Computed properties of Au6As2O6SeS (R3)

Au6As2O6SeS was derived from Ag3NO3Se (R3c) by replacing 50% of the Se by S in an ordered pattern, then replacing N by As, then replacing Ag by Au.

The geometry is from r2SCAN (our DFT code, 500 eV cutoff) under symmetry constraints. Values from the hybrid HSE06 (our DFT code) and PBEsol (our DFT code) follow a separate relaxation.

Computing times, on virtual CPUs of a shared AMD EPYC server
Method | k-points | One run
r2SCAN (our DFT code) | 4×4×4 | 1.8 min on 1 CPU
PBEsol (our DFT code) | 4×4×4 | 57 s on 1 CPU
r2SCAN (our DFT code, second run) | 4×4×4 | 69 s on 1 CPU
rMS-RPBEl (VASP) | 4×4×4 | not given
HSE06 (our DFT code) | 4×4×4 | 76 s on 6 CPUs
HISS+SOC (our DFT code) | 4×4×4 | 4.2 min on 16 CPUs
One run is the wall time to compute the 16-atom cell from scratch, at fixed geometry with those k-points, plus any analysis of its bands, orbitals and charges, which differs between methods.

The formation energy's elemental references include the S8 molecule.

{"space_group": "R3 (No. 146, hexagonal axes)", "abc_angstrom": [8.92, 8.92, 13.214], "angles": [90, 90, 120], "sites": [["As", "3a", 0, 0, 0.0574], ["As", "3a", 0, 0, 0.5346], ["O", "9b", 0.0311, 0.1711, 0.2712], ["O", "9b", 0.4705, 0.2713, 0.1157], ["S", "3a", 0, 0, 0.2356], ["Se", "3a", 0, 0, 0.7333], ["Au", "9b", 0.1048, 0.2867, 0.0088], ["Au", "9b", 0.0487, 0.5896, 0.1658]]}

Property | Method and value
Band gap (eV) | r2SCAN gives 1.27, HSE06 gives 1.98, PBEsol gives 0.89
Formation energy (eV/atom) | r2SCAN gives −0.331, HSE06 gives −0.286, PBEsol gives −0.252
Volume per atom (Å³) | r2SCAN gives 18.97, HSE06 gives 19.77, PBEsol gives 18.70
Harmonic-mean electron mass (m_e) | HSE06 gives 0.572

In r2SCAN the gap is indirect; the valence edge is mainly Au d and Au s. Local-orbital PBEsol in the program CP2K disagrees on the harmonic-mean electron mass, giving 0.811 m_e. Local-orbital PBEsol in the program SIESTA has no result, as its relaxation didn't settle in 14 steps.

At 0 K, r2SCAN finds no imaginary vibration at the zone centre.